Relaxed structures from a DFT study of interstitial Ru in As2Te3 (C2/m)

They can include metastable forms and reference structures, such as a clean host or a free molecule. Learned potentials proposed many of the starting structures, and made any amorphous part.

A periodic cell (As40RuTe60, charge -1, atomic moments summing to 0.7 μB), relaxed in r2SCAN+rVV10:
101
Lattice="-14.6132 0 -0.0479 -6.4507 10.0542 -9.9761 -6.4507 -10.0542 -9.9761" pbc="T T T"
Te -14.778 0.052 -19.603
As -17.334 -0.007 -18.57
Te -12.668 -2.07 -17.171
Te -19.957 -0.017 -17.171
Te -12.62 2.008 -16.925
Te -16.457 -2.012 -16.593
Te -16.491 2.029 -16.591
Te -23.687 0.024 -16.472
As -11.618 -3.982 -15.662
As -18.903 -2.01 -15.606
As -18.966 2.032 -15.648
As -11.5 0.07 -15.38
As -11.485 3.927 -15.356
As -22.339 1.95 -14.915
As -15.244 -0.04 -14.487
As -15.116 -4.065 -14.414
As -22.31 -2.068 -14.381
As -15.23 4.027 -14.448
Te -17.538 -4.053 -13.355
Te -17.647 -0.019 -13.377
Te -10.929 2.016 -13.387
Te -17.642 4.064 -13.359
Te -10.171 -5.996 -13.311
Te -10.156 -2.029 -13.334
Te -10.185 6.055 -13.305
Te -14.059 -1.99 -12.952
Te -14.001 -6.023 -12.865
Te -21.254 -4.075 -12.852
Te -21.19 -0.077 -12.942
Te -14.242 2.01 -12.901
Te -21.235 4.023 -12.915
Te -14.058 6.018 -12.93
Ru -8.499 1.953 -12.599
As -16.599 -2.028 -11.461
As -9.288 -0.132 -11.5
As -16.72 2.02 -11.486
As -9.237 4.062 -11.491
As -16.604 6.032 -11.452
As -9.316 -8.072 -11.415
As -16.598 -6.028 -11.382
As -9.223 -4.069 -11.313
As -9.231 8.028 -11.306
Te -11.803 0.015 -10.414
Te -11.804 4.034 -10.389
Te -11.848 -8.037 -10.33
Te -19.137 -6.059 -10.283
Te -11.8 -3.999 -10.329
Te -19.15 -2.048 -10.329
Te -19.253 2.005 -10.293
Te -19.165 6.072 -10.343
Te -11.819 8.04 -10.314
Te -15.673 0.04 -9.756
Te -15.647 -3.981 -9.699
Te -8.241 2.03 -9.749
Te -15.667 3.991 -9.74
Te -15.648 8.015 -9.707
Te -15.654 -8.042 -9.635
Te -8.325 -6.065 -9.624
Te -8.242 -2.067 -9.558
Te -8.273 6.178 -9.53
As -10.819 2.035 -8.742
As -18.197 -8.047 -8.558
As -10.885 -6.019 -8.601
As -18.259 -3.929 -8.616
As -10.809 -1.973 -8.599
As -18.186 0.049 -8.603
As -18.181 4.002 -8.601
As -10.818 6.006 -8.626
As -18.255 7.968 -8.635
Te -13.517 -5.987 -7.218
Te -6.232 -3.91 -7.199
Te -13.479 -1.939 -7.199
Te -13.47 2.033 -7.188
Te -13.497 6.014 -7.157
Te -6.18 0.066 -7.073
Te -6.188 3.995 -7.096
Te -17.297 -2.001 -6.661
Te -9.925 0.024 -6.662
Te -17.262 2.021 -6.697
Te -9.924 4.018 -6.685
Te -17.303 6.015 -6.698
Te -9.998 -3.993 -6.635
Te -17.214 -6.09 -6.46
As -12.472 -3.97 -5.69
As -5.165 -2.021 -5.658
As -12.374 0.06 -5.675
As -12.377 4.017 -5.687
As -5.075 2.025 -5.559
As -15.91 -4.034 -4.411
As -8.677 -1.984 -4.435
As -15.907 -0.022 -4.388
As -8.63 2.008 -4.385
As -15.89 4.003 -4.385
Te -11.1 -1.973 -3.37
Te -3.742 0.011 -3.356
Te -11.066 2.022 -3.379
Te -14.827 -1.996 -2.877
Te -7.559 -0.007 -2.896
Te -14.839 1.995 -2.887
As -10.157 -0.024 -1.42
Te -12.697 0.039 -0.314

A periodic cell (As20RuTe30, charge -1, atomic moments summing to 0.8 μB), relaxed in r2SCAN+rVV10:
51
Lattice="-0.8559 0 9.9521 7.3066 -10.0542 0.0239 7.3066 10.0542 0.0239" pbc="T T T"
Te 5.383 -1.995 0.278
Te 5.382 1.963 0.274
Te 5.42 -5.921 0.524
Te 12.628 -0.017 0.507
Te 5.415 5.886 0.522
As 2.824 -2.044 1.37
As 2.829 2.007 1.372
As 10.134 -4.009 1.514
As 9.801 -0.016 1.532
As 10.139 3.973 1.515
Te 7.483 -8.093 2.618
Te 7.48 8.058 2.616
Te 7.249 -0.018 2.681
Te 7.429 -3.885 2.775
Te 7.433 3.844 2.768
Te 3.664 -0.022 3.282
Te 3.493 -4.054 3.394
Te 11.065 -2.002 3.372
Te 11.067 1.964 3.377
Te 3.503 4.016 3.393
As 8.3 -6.035 4.154
As 1.193 -0.018 4.17
As 8.29 5.996 4.153
As 8.796 -2.322 4.651
As 8.798 2.288 4.653
Ru 8.297 -0.017 5.083
As 5.13 -2.096 5.614
As 5.115 2.057 5.603
As 5.211 -6.13 5.746
As 5.197 6.092 5.736
As 12.641 -0.019 5.784
Te 2.673 -2.069 6.526
Te 2.663 2.029 6.523
Te 10.007 -3.981 6.621
Te 10.018 3.95 6.624
Te 6.314 -0.016 6.862
Te 10.18 -0.016 6.864
Te 6.212 -4.016 7.124
Te 6.2 3.975 7.111
Te 6.313 -8.065 7.23
Te 6.308 8.022 7.221
As 3.395 -0.021 8.379
As 3.607 -4.034 8.698
As 10.924 -2.026 8.749
As 3.599 3.998 8.693
As 10.923 1.992 8.75
Te 0.954 -0.023 9.543
Te 8.366 -2.017 9.628
Te 8.363 1.983 9.621
Te 8.351 -6.01 9.658
Te 8.359 5.969 9.657

A periodic cell (As20RuTe30, charge +1, atomic moments summing to 0.6 μB), relaxed in r2SCAN+rVV10:
51
Lattice="-0.8559 0 9.9521 7.3066 -10.0542 0.0239 7.3066 10.0542 0.0239" pbc="T T T"
Te 5.434 -6.052 0.404
Te 5.431 -2.01 0.403
Te 12.648 0.009 0.378
Te 5.33 1.999 0.365
Te 5.323 6.035 0.463
As 10.002 -3.967 1.119
As 2.944 -2.063 1.391
As 10.053 0.118 1.381
As 2.721 1.906 1.384
As 10.264 4.099 1.433
Te 7.46 -7.977 2.834
Te 7.486 -4.05 2.838
Te 7.452 -0.074 2.793
Te 7.47 4.282 2.852
Te 7.471 7.776 2.854
Te 11.056 -1.948 3.326
Te 3.8 3.907 3.349
Ru 5.375 6.026 3.252
Te 3.853 -4.034 3.363
Te 3.499 -0.006 3.43
Te 10.803 1.981 3.449
As 0.985 0.025 4.217
As 8.294 1.965 4.232
As 8.594 -2.14 4.301
As 8.684 -5.859 4.383
As 8.768 6.026 4.42
As 5.187 6.036 5.634
As 5.367 -6.027 5.746
As 5.302 1.986 5.712
As 5.401 -2.02 5.768
As 12.641 0.032 5.751
Te 9.947 -4.042 6.431
Te 2.9 -2.022 6.574
Te 10.148 -0.003 6.648
Te 2.822 1.99 6.643
Te 10.186 4.006 6.603
Te 6.299 4.013 7.107
Te 6.314 8.044 7.13
Te 6.372 -4.035 7.238
Te 6.294 -8.027 7.262
Te 6.298 0 7.271
As 3.622 -4.014 8.522
As 10.92 -1.83 8.57
As 3.638 -0.009 8.569
As 10.927 2.046 8.586
As 3.584 3.865 8.564
Te 8.326 -6.087 9.538
Te 8.332 -1.949 9.492
Te 1.042 -0.093 9.582
Te 8.352 2.098 9.603
Te 8.433 6.024 9.613

A periodic cell (As40RuTe60, charge +1, atomic moments summing to 0.7 μB), relaxed in r2SCAN+rVV10:
101
Lattice="-14.6132 0 -0.0479 -6.4507 10.0542 -9.9761 -6.4507 -10.0542 -9.9761" pbc="T T T"
Te -14.808 -0.001 -19.641
As -17.382 0.003 -18.64
Te -19.977 0.045 -17.167
Te -12.628 -2.012 -17.104
Te -12.612 2.03 -17.065
Te -16.457 -1.981 -16.66
Te -23.72 -0.003 -16.664
Te -16.47 2.069 -16.684
As -18.901 -1.952 -15.65
As -18.915 2.115 -15.701
As -11.54 -4.003 -15.608
As -11.54 -0.018 -15.593
As -11.458 4.008 -15.551
As -15.122 -4.018 -14.425
As -22.425 -2.059 -14.439
As -22.383 1.986 -14.381
As -15.066 3.98 -14.425
As -15.048 0.013 -14.336
Te -17.566 -4.01 -13.397
Te -17.517 0.022 -13.37
Te -17.495 3.998 -13.388
Te -10.209 -6.024 -13.325
Te -10.233 -2.018 -13.343
Te -10.207 1.977 -13.302
Te -10.188 6.018 -13.333
Te -14.015 -5.975 -12.886
Te -21.313 -4.043 -12.922
Te -14.042 -2.049 -12.899
Te -21.341 -0.054 -12.868
Te -21.309 3.991 -12.865
Te -13.984 5.978 -12.945
Te -13.957 1.885 -12.746
As -16.646 -5.997 -11.457
As -16.593 5.97 -11.461
As -9.3 -8.069 -11.425
As -9.333 -4.057 -11.426
As -16.625 -1.995 -11.437
As -9.264 -0.009 -11.423
As -16.579 1.982 -11.429
As -9.281 4.018 -11.398
As -9.29 8.03 -11.393
Te -11.892 -8.084 -10.426
Te -11.949 -4.06 -10.39
Te -19.127 6.027 -10.38
Te -19.156 -6.002 -10.321
Te -19.153 -2.032 -10.299
Te -11.852 -0.118 -10.26
Te -19.152 1.992 -10.333
Te -11.854 4.012 -10.343
Te -11.852 8.024 -10.347
Te -15.593 -4.019 -9.762
Te -15.662 -8.04 -9.716
Te -8.315 -6.015 -9.694
Te -8.226 -2.035 -9.671
Te -15.655 -0.023 -9.688
Te -8.34 2.005 -9.674
Te -15.64 4.023 -9.708
Te -8.336 6.036 -9.661
Te -15.625 8.04 -9.726
As -10.827 -6.087 -8.686
As -18.168 8.069 -8.662
As -18.22 -8.055 -8.625
As -18.108 -4.01 -8.592
As -10.631 -1.848 -8.564
As -18.195 0.014 -8.604
As -10.906 2.077 -8.642
As -18.188 4.016 -8.628
As -10.88 6.065 -8.577
Ru -11.641 -3.909 -7.623
Te -13.533 -5.914 -7.205
Te -13.494 2.042 -7.162
Te -13.499 6.056 -7.154
Te -6.023 -4.027 -7.095
Te -6.164 -0.013 -7.074
Te -6.17 4.028 -7.132
Te -13.578 -2.009 -7.025
Te -17.198 -6.061 -6.667
Te -17.213 -2.001 -6.653
Te -9.959 -0.018 -6.666
Te -17.266 2.013 -6.689
Te -9.984 3.997 -6.695
Te -17.257 6.032 -6.681
Te -9.306 -4.105 -6.531
As -5.022 -1.986 -5.553
As -12.401 0.088 -5.641
As -5.091 2.035 -5.618
As -12.405 4.063 -5.637
As -12.519 -3.814 -5.337
As -8.645 -2.191 -4.58
As -15.908 -4.047 -4.414
As -15.892 -0.018 -4.415
As -15.939 4.01 -4.443
As -8.529 1.992 -4.309
Te -11.072 -2.084 -3.553
Te -3.729 0.014 -3.377
Te -11.032 1.995 -3.413
Te -14.85 -2.021 -2.878
Te -14.852 2.02 -2.902
Te -7.479 0.081 -2.784
As -10.041 0.048 -1.426
Te -12.68 0.009 -0.376

A periodic cell (As20RuTe30, charge +1, atomic moments summing to 0.6 μB), relaxed in r2SCAN+rVV10:
51
Lattice="-0.8559 0 9.9521 7.3066 -10.0542 0.0239 7.3066 10.0542 0.0239" pbc="T T T"
Te 5.445 -2.002 0.324
Te 5.519 2.094 0.342
Te 12.738 -0.112 0.437
Te 5.372 6.066 0.397
Te 5.545 -6.209 0.533
As 2.828 -2.018 1.038
As 10.136 -4.054 1.4
As 10.138 -0.113 1.387
As 2.925 2.088 1.412
As 10.224 3.719 1.506
Te 7.382 -4.034 2.676
Te 7.463 -0.023 2.724
Te 7.589 -8.113 2.801
Te 7.473 3.913 2.879
Te 7.597 8.17 2.958
Te 10.848 -1.995 3.415
Te 3.926 -0.019 3.423
Te 10.935 1.942 3.419
Te 3.58 4.081 3.375
Te 3.816 -4.026 3.654
As 8.374 -6.011 4.195
As 8.353 -2.071 4.196
As 8.42 1.911 4.303
As 1.416 -0.007 4.406
As 8.506 6.025 4.394
As 4.964 1.664 5.314
As 4.914 -5.798 5.415
As 5.039 -2.155 5.575
As 5.08 6.091 5.588
As 12.828 0.009 5.789
Te 9.975 -4.026 6.644
Te 2.614 -1.865 6.623
Te 10.304 0.021 6.583
Te 2.713 2.019 6.629
Te 9.937 4.023 6.788
Ru 8.332 6.118 6.78
Te 6.176 -0.007 6.971
Te 6.324 4.235 6.955
Te 6.178 -4.084 7.053
Te 6.288 -8.029 7.223
Te 6.258 7.844 7.215
As 3.712 0.122 8.521
As 10.821 -2.113 8.555
As 11.112 1.803 8.647
As 3.775 4.093 8.56
As 3.859 -4.291 8.83
Te 8.437 5.954 9.513
Te 8.474 -6.075 9.576
Te 8.327 -2.001 9.55
Te 1.108 0.027 9.557
Te 8.418 1.99 9.638

A periodic cell (As20RuTe30, charge +3, atomic moments summing to 0.7 μB), relaxed in r2SCAN+rVV10:
51
Lattice="-0.8559 0 9.9521 7.3066 -10.0542 0.0239 7.3066 10.0542 0.0239" pbc="T T T"
Te 5.36 -6.242 0.283
Te 5.362 6.257 0.28
Te 5.437 -2.015 0.359
Te 5.438 2.029 0.356
Te 13.026 0.022 0.513
As 10.045 -4.055 1.392
As 10.046 4.08 1.387
As 2.902 -1.975 1.464
As 2.908 1.989 1.468
As 10.376 0.015 1.601
Te 7.536 -4.047 2.749
Te 7.524 4.066 2.73
Te 7.573 -8.075 2.815
Te 7.573 0.01 2.758
Te 7.558 8.106 2.806
Te 3.703 -4.1 3.396
Te 11.021 -1.981 3.38
Te 3.798 0.005 3.409
Te 11.009 2.019 3.373
Te 3.723 4.128 3.401
As 8.517 6.011 4.241
As 8.539 -5.988 4.256
As 8.556 -1.922 4.329
As 1.333 0.01 4.295
As 8.543 1.953 4.314
As 12.339 0.009 5.427
As 5.217 -2.077 5.698
As 5.193 2.102 5.688
As 5.281 -6.026 5.783
As 5.256 6.047 5.769
Te 9.333 0.014 6.463
Te 10.048 -3.938 6.604
Te 2.783 -2.077 6.648
Te 10.065 3.965 6.595
Te 2.767 2.088 6.656
Te 6.199 -8.249 7.074
Te 6.167 0.015 7.122
Te 6.191 8.271 7.067
Te 6.282 4.061 7.235
Te 6.297 -4.036 7.254
Ru 11.586 0.013 7.869
As 3.606 0.007 8.522
As 10.524 -2.169 8.572
As 10.525 2.194 8.566
As 3.641 -3.967 8.661
As 3.645 3.987 8.669
Te 8.401 -6.107 9.679
Te 8.152 -2.023 9.681
Te 1.095 0.01 9.716
Te 8.152 2.043 9.67
Te 8.391 6.129 9.663

A periodic cell (As20RuTe30, charge +3, atomic moments summing to 0.7 μB), relaxed in r2SCAN+rVV10:
51
Lattice="-0.8559 0 9.9521 7.3066 -10.0542 0.0239 7.3066 10.0542 0.0239" pbc="T T T"
Te 5.36 2.043 0.339
Te 5.45 -1.866 0.372
Te 5.443 5.945 0.364
Te 5.515 -5.947 0.462
Te 12.821 -0.042 0.486
As 10.236 -0.225 1.31
As 10.237 4.302 1.313
As 10.133 -4.031 1.392
As 2.833 -1.953 1.357
As 2.875 2.03 1.472
Te 7.468 -8.02 2.766
Te 7.525 -3.975 2.78
Te 7.518 0.053 2.845
Te 7.505 4.033 2.829
Te 7.522 8.049 2.767
Te 3.699 -4.033 3.326
Te 11.016 -1.955 3.342
Te 3.63 0.002 3.4
Te 3.626 4.06 3.402
Te 11.22 2.029 3.647
As 1.145 0.02 4.237
As 8.45 -6.009 4.266
As 8.545 -1.966 4.287
As 8.568 2.05 4.317
As 8.528 6.045 4.27
As 4.967 -6.223 5.432
As 12.292 0.193 5.498
As 4.899 2.033 5.514
As 5.44 -2.004 5.682
As 5.416 6.073 5.661
Te 10.228 -3.942 6.569
Te 2.94 -2.052 6.558
Te 2.541 2.034 6.652
Ru 8.292 2.052 6.664
Te 9.959 0.05 6.797
Te 9.987 4.009 6.822
Te 6.242 -8.026 6.952
Te 6.205 0.269 7.08
Te 6.193 3.811 7.073
Te 6.295 8.066 7.134
Te 6.311 -3.985 7.157
As 3.862 -3.816 8.576
As 11.133 -2.165 8.597
As 3.51 0.097 8.561
As 3.499 3.979 8.558
As 11.117 2.041 8.858
Te 8.451 2.041 9.453
Te 8.328 -5.995 9.64
Te 8.426 -2.044 9.583
Te 1.025 0.002 9.609
Te 8.436 6.119 9.575

A periodic cell (As40RuTe60, charge +3, atomic moments summing to 0.7 μB), relaxed in r2SCAN+rVV10:
101
Lattice="-14.6132 0 -0.0479 -6.4507 10.0542 -9.9761 -6.4507 -10.0542 -9.9761" pbc="T T T"
Te -14.791 -0.024 -19.681
As -17.338 -0.05 -18.677
Te -12.673 -2.023 -17.18
Te -19.999 -0.054 -17.154
Te -12.701 2.012 -17.161
Te -16.419 -2.048 -16.668
Te -23.812 -0.014 -16.694
Te -16.464 2.007 -16.528
As -19.014 2.01 -15.721
As -11.599 -4.002 -15.636
As -18.837 -1.999 -15.613
As -11.645 0.019 -15.639
As -11.645 4.014 -15.632
As -22.293 -2.02 -14.461
As -15.192 0.063 -14.507
As -22.636 1.993 -14.534
As -15.252 3.898 -14.55
As -15.06 -4.031 -14.385
Te -10.226 -6.029 -13.353
Te -17.505 -4.02 -13.372
Te -10.128 -2.025 -13.433
Ru -19.263 1.993 -13.368
Te -10.409 2 -13.4
Te -17.635 4.081 -13.35
Te -10.154 6.036 -13.439
Te -17.61 -0.071 -13.337
Te -21.314 0.205 -12.968
Te -14.015 1.998 -13.031
Te -21.329 3.802 -12.985
Te -14.038 5.97 -12.95
Te -21.305 -4.019 -12.949
Te -14.037 -1.976 -12.943
Te -13.99 -6.039 -12.849
As -9.254 7.996 -11.471
As -9.296 -8.057 -11.438
As -16.601 -6.071 -11.444
As -9.253 -4.007 -11.445
As -16.554 -2.099 -11.365
As -9.41 0.021 -11.37
As -9.419 3.972 -11.381
As -16.532 6.102 -11.382
As -16.465 1.993 -11.273
Te -19.116 2.012 -10.554
Te -11.842 -8.045 -10.353
Te -19.171 -6.043 -10.406
Te -11.838 -4.025 -10.352
Te -19.162 -2.021 -10.401
Te -11.887 -0.034 -10.358
Te -11.901 4.036 -10.36
Te -19.163 6.045 -10.406
Te -11.847 8.04 -10.372
Te -15.668 -8.046 -9.678
Te -8.34 -6.026 -9.688
Te -15.645 -4.044 -9.663
Te -8.358 -1.965 -9.706
Te -8.386 2.013 -9.687
Te -15.607 4.046 -9.653
Te -8.367 5.983 -9.718
Te -15.65 8.055 -9.68
Te -15.606 -0.024 -9.65
As -18.228 -8.048 -8.653
As -10.881 -5.987 -8.668
As -18.252 -4.064 -8.67
As -18.212 -0.1 -8.668
As -18.211 4.146 -8.668
As -18.266 8.093 -8.691
As -10.908 -2.009 -8.601
As -10.927 2.022 -8.575
As -10.91 6.044 -8.614
Te -13.545 -5.963 -7.16
Te -6.223 -3.995 -7.185
Te -13.486 -1.99 -7.167
Te -6.183 0.024 -7.16
Te -13.527 2.023 -7.165
Te -6.187 4.026 -7.157
Te -13.499 6.032 -7.181
Te -17.322 6.006 -6.754
Te -17.367 -6.032 -6.723
Te -9.961 -3.998 -6.68
Te -17.318 -1.987 -6.749
Te -10 0.023 -6.691
Te -17.258 2.011 -6.671
Te -10.006 3.997 -6.707
As -5.149 -2.003 -5.653
As -12.439 0.014 -5.669
As -12.446 4.046 -5.681
As -12.38 -4.013 -5.619
As -5.09 2.028 -5.632
As -15.868 -4.049 -4.516
As -15.986 0.019 -4.512
As -15.984 3.972 -4.506
As -8.597 -2.041 -4.414
As -8.577 1.995 -4.384
Te -11.043 -2.014 -3.396
Te -3.777 0.006 -3.385
Te -11.033 2.016 -3.385
Te -14.872 -2.052 -2.985
Te -14.883 1.998 -2.989
Te -7.542 -0.016 -2.877
As -10.154 0.016 -1.475
Te -12.73 0.008 -0.441

A periodic cell (As20RuTe30, charge +3, atomic moments summing to 0.7 μB), relaxed in r2SCAN+rVV10:
51
Lattice="-0.8559 0 9.9521 7.3066 -10.0542 0.0239 7.3066 10.0542 0.0239" pbc="T T T"
Te 5.384 2.012 0.272
Te 5.301 -6.085 0.424
Te 5.412 -2.125 0.356
Te 12.68 0.132 0.487
Te 5.541 6.216 0.584
As 2.806 1.999 1.043
As 2.86 -2.142 1.428
As 10.075 0.087 1.404
As 10.06 3.993 1.424
As 10.25 -3.71 1.538
Te 7.38 -0.034 2.726
Te 7.292 4.012 2.666
Te 7.516 8.111 2.835
Te 7.556 -8.064 3.002
Te 7.464 -4.03 2.955
Te 3.518 -4.095 3.384
Te 10.908 -1.939 3.443
Te 3.881 0.01 3.439
Te 10.747 1.994 3.472
Te 3.847 4.041 3.654
As 8.234 2.027 4.218
As 8.31 5.992 4.221
As 8.56 -6.035 4.432
As 8.405 -1.976 4.362
As 1.357 0.017 4.437
As 4.94 -1.708 5.305
As 4.891 5.751 5.485
As 5.059 -6.144 5.635
As 5.061 2.092 5.685
As 12.899 -0.02 5.822
Te 2.656 -2.059 6.595
Te 10.339 -0.04 6.568
Te 2.557 1.846 6.619
Te 9.933 3.996 6.657
Te 9.863 -3.997 6.755
Ru 8.326 -6.14 6.853
Te 6.295 -4.273 7.01
Te 6.108 -0.047 7.024
Te 6.142 4.065 7.143
Te 6.253 -7.869 7.279
Te 6.326 8.036 7.316
As 3.584 -0.239 8.494
As 3.667 -4.173 8.578
As 10.768 2.083 8.574
As 11.12 -1.789 8.652
As 3.843 4.296 8.902
Te 8.416 -5.948 9.552
Te 1.024 -0.049 9.598
Te 8.283 1.98 9.568
Te 8.403 6.021 9.605
Te 8.407 -1.989 9.665

A periodic cell (As40RuTe60, charge +3, atomic moments summing to 0.7 μB), relaxed in r2SCAN+rVV10:
101
Lattice="-14.6132 0 -0.0479 -6.4507 10.0542 -9.9761 -6.4507 -10.0542 -9.9761" pbc="T T T"
Te -14.799 0.045 -19.596
As -17.323 0.019 -18.508
Te -12.652 -1.956 -17.065
Te -19.942 0.024 -17.063
Te -12.6 2.049 -17.061
Te -16.443 -2.002 -16.564
Te -23.704 0.066 -16.552
Te -16.437 2.036 -16.606
As -11.648 -4.014 -15.565
As -18.879 2.052 -15.586
As -11.513 4.062 -15.574
As -18.868 -1.987 -15.528
As -11.577 0.028 -15.507
As -22.603 -1.717 -14.699
As -15.288 -4.182 -14.528
As -22.481 2.172 -14.467
As -15.055 -0.022 -14.345
As -15.031 4.026 -14.32
Te -10.276 -1.973 -13.367
Ru -19.234 -6.146 -13.267
Te -10.348 -6.049 -13.33
Te -17.507 0.001 -13.31
Te -10.268 2.092 -13.317
Te -17.485 4.064 -13.318
Te -10.217 6.088 -13.304
Te -17.614 -4.036 -13.221
Te -21.238 -4.267 -13.062
Te -14.024 -6.047 -12.956
Te -21.405 0.053 -13.026
Te -14.05 -2.054 -12.906
Te -21.338 4.085 -12.895
Te -14.01 2.014 -12.807
Te -13.977 6.026 -12.791
As -9.267 0.002 -11.462
As -9.247 -4.08 -11.381
As -16.52 -1.88 -11.35
As -16.628 2.056 -11.436
As -9.311 4.06 -11.37
As -16.578 6.017 -11.37
As -9.273 8.067 -11.363
As -9.409 -8.013 -11.325
As -16.381 -5.921 -11.246
Te -19.123 -5.978 -10.498
Te -11.797 -4.018 -10.363
Te -19.168 -1.988 -10.385
Te -19.206 2.054 -10.404
Te -11.878 -8.077 -10.291
Te -11.861 0.02 -10.316
Te -11.852 4.037 -10.289
Te -19.153 6.077 -10.336
Te -11.835 8.038 -10.278
Te -8.319 -2.013 -9.726
Te -8.347 2.006 -9.677
Te -15.599 -8.051 -9.618
Te -8.347 -6.025 -9.634
Te -15.548 -3.947 -9.604
Te -15.663 0.049 -9.641
Te -15.678 4.013 -9.626
Te -8.354 6.052 -9.611
Te -15.625 8.027 -9.59
As -18.265 -7.96 -8.806
As -18.288 0.088 -8.67
As -18.158 -3.799 -8.589
As -10.874 -2.01 -8.623
As -10.889 1.949 -8.649
As -18.241 4.016 -8.606
As -10.903 6.072 -8.573
As -18.22 7.996 -8.584
As -10.883 -5.995 -8.542
Te -13.468 -2.014 -7.166
Te -6.242 0.003 -7.178
Te -13.506 -6.022 -7.126
Te -6.165 -3.99 -7.135
Te -13.528 1.951 -7.093
Te -6.265 4.038 -7.135
Te -13.554 6.093 -7.075
Te -17.238 -5.998 -6.658
Te -9.972 -4.029 -6.678
Te -17.321 -1.966 -6.73
Te -9.935 -0.027 -6.653
Te -17.38 1.993 -6.711
Te -17.367 6.017 -6.654
Te -10.01 4.011 -6.479
As -12.425 -3.986 -5.658
As -12.552 4.004 -5.654
As -5.156 -1.967 -5.628
As -12.346 -0.005 -5.572
As -5.207 2.031 -5.632
As -8.696 2.015 -4.463
As -16.116 3.974 -4.503
As -15.957 -3.997 -4.426
As -15.771 0.007 -4.376
As -8.58 -2.022 -4.342
Te -11.03 -2.011 -3.353
Te -3.638 0.001 -3.411
Te -11.139 1.847 -3.363
Te -14.822 -2.001 -2.87
Te -7.55 0.027 -2.901
Te -14.856 2.184 -2.895
As -10.082 -0.057 -1.34
Te -12.694 0.004 -0.383

A periodic cell (As20RuTe30, charge +4), relaxed in HSE06:
51
Lattice="-0.8559 0 9.9521 7.3066 -10.0542 0.0239 7.3066 10.0542 0.0239" pbc="T T T"
Te 5.232 -2.082 0.167
Te 5.246 -5.927 0.287
Te 5.323 1.783 0.257
Te 5.657 5.96 0.319
Te 12.866 0.091 0.372
As 2.729 -2.101 1.306
As 2.829 1.768 1.27
As 10.47 0.158 1.435
As 10.028 4.091 1.406
As 10.614 -4.09 1.521
Ru 9.466 -1.993 2.194
Te 7.442 -8.011 2.82
Te 7.481 3.982 2.839
Te 7.591 -3.808 2.973
Te 7.548 -0.214 2.954
Te 7.558 8.046 2.97
Te 3.643 -4.12 3.214
Te 3.608 0.137 3.188
Te 3.688 4.122 3.343
Te 10.974 1.889 3.404
Te 11.736 -1.929 3.593
As 8.524 -6.029 4.234
As 1.216 0.086 4.318
As 8.49 1.982 4.253
As 8.604 5.982 4.373
As 8.64 -1.974 4.584
As 5.15 6.297 5.474
As 5.028 -2.015 5.619
As 5.14 -6.154 5.736
As 12.491 0.071 5.762
As 5.285 1.993 5.782
Te 2.582 -2.033 6.411
Te 2.814 2.105 6.481
Te 9.988 3.869 6.565
Te 10.159 -4.023 6.67
Te 10.048 -0.026 6.715
Te 6.024 -4.036 7.114
Te 6.088 -0.143 7.218
Te 6.109 8.111 7.216
Te 6.135 -7.978 7.397
Te 6.134 3.92 7.386
As 10.805 -2.017 8.409
As 3.455 -4.101 8.463
As 3.511 -0.053 8.457
As 3.771 4.059 8.527
As 10.91 2.013 8.669
Te 8.002 -2.207 9.558
Te 0.945 -0.056 9.571
Te 8.213 5.96 9.644
Te 8.103 -5.042 9.657
Te 8.288 1.675 9.746

A periodic cell (As20RuTe30, charge +3, net moment 1 μB), relaxed in HSE06:
51
Lattice="-0.8559 0 9.9521 7.3066 -10.0542 0.0239 7.3066 10.0542 0.0239" pbc="T T T"
Te 5.406 -2.062 0.191
Te 5.437 2.104 0.304
Te 12.689 -0.148 0.446
Te 5.334 6.073 0.405
Te 5.556 -6.259 0.528
As 2.885 -2.008 0.934
As 10.128 -4.002 1.442
As 10.116 -0.103 1.377
As 2.91 2.137 1.365
As 10.311 3.638 1.475
Te 7.375 -4.039 2.687
Te 7.586 -8.122 2.784
Te 7.43 0.01 2.774
Te 7.524 4.009 2.975
Te 7.598 8.062 2.988
Te 3.581 4.044 3.344
Te 10.802 -2.027 3.442
Te 3.895 -0.061 3.444
Te 10.957 1.917 3.402
Te 3.84 -4.046 3.636
As 8.398 -6.028 4.184
As 8.318 -2.055 4.215
As 1.375 -0.02 4.383
As 8.48 1.961 4.353
As 8.579 6.033 4.397
As 4.967 1.646 5.249
As 4.851 -5.731 5.427
As 5.07 6.126 5.613
As 5.061 -2.103 5.676
As 12.976 -0.006 5.817
Te 10.432 -0.002 6.523
Te 2.577 -1.842 6.605
Te 2.729 2.047 6.576
Te 9.969 -4.026 6.659
Te 9.877 4 6.738
Ru 8.354 6.142 6.827
Te 6.11 -0.003 6.983
Te 6.335 4.291 6.975
Te 6.126 -4.084 7.096
Te 6.268 7.835 7.24
Te 6.353 -8.094 7.338
As 3.599 0.289 8.447
As 10.8 -2.123 8.563
As 11.174 1.728 8.596
As 3.731 4.178 8.568
As 3.844 -4.348 8.858
Te 1.075 0.04 9.53
Te 8.441 5.938 9.502
Te 8.486 -6.035 9.586
Te 8.344 -2.024 9.577
Te 8.459 1.923 9.646
